Relaxed structures: RhPt2Pd2Au3

Biaxial strain was applied to RhPt2Pd2Au3 in the (001) plane. Positive strain is tensile. Indices refer to the conventional cell of the ordered crystal (P2/m). The atoms and the rest of the lattice relaxed, so that the only stress is the imposed one.

RhPt2Pd2Au3 (P2/m), -1% biaxial strain in the (001) plane, spin-polarized, relaxed in PBE (VASP):
{"group": "P2/m", "cell": {"a": 4.889, "b": 2.8, "c": 9.494, "beta": 99.99}, "sites": [["Au", "1a", 0, 0, 0], ["Au", "1e", 0.5, 0.5, 0], ["Au", "1g", 0.5, 0, 0.5], ["Pd", "2n", 0.2574, 0.5, 0.2523], ["Pt", "2m", 0.2346, 0, 0.7409], ["Rh", "1f", 0, 0.5, 0.5]]}

RhPt2Pd2Au3 (P2/m), -2% biaxial strain in the (001) plane, spin-polarized, relaxed in PBE (VASP):
{"group": "P2/m", "cell": {"a": 4.84, "b": 2.771, "c": 9.601, "beta": 100.07}, "sites": [["Au", "1a", 0, 0, 0], ["Au", "1e", 0.5, 0.5, 0], ["Au", "1g", 0.5, 0, 0.5], ["Pd", "2n", 0.259, 0.5, 0.252], ["Pt", "2m", 0.2337, 0, 0.7403], ["Rh", "1f", 0, 0.5, 0.5]]}

RhPt2Pd2Au3 (P2/m), -3% biaxial strain in the (001) plane, spin-polarized, relaxed in PBE (VASP):
{"group": "P2/m", "cell": {"a": 4.79, "b": 2.743, "c": 9.722, "beta": 100.39}, "sites": [["Au", "1a", 0, 0, 0], ["Au", "1e", 0.5, 0.5, 0], ["Au", "1g", 0.5, 0, 0.5], ["Pd", "2n", 0.26, 0.5, 0.2517], ["Pt", "2m", 0.2333, 0, 0.7397], ["Rh", "1f", 0, 0.5, 0.5]]}

RhPt2Pd2Au3 (P2/m), -3% biaxial strain in the (001) plane, other dimensions held, spin-polarized, relaxed in PBE (VASP):
{"group": "P2/m", "cell": {"a": 4.79, "b": 2.743, "c": 9.389, "beta": 99.75}, "sites": [["Au", "1a", 0, 0, 0], ["Au", "1e", 0.5, 0.5, 0], ["Au", "1g", 0.5, 0, 0.5], ["Pd", "2n", 0.2576, 0.5, 0.252], ["Pt", "2m", 0.2357, 0, 0.7418], ["Rh", "1f", 0, 0.5, 0.5]]}
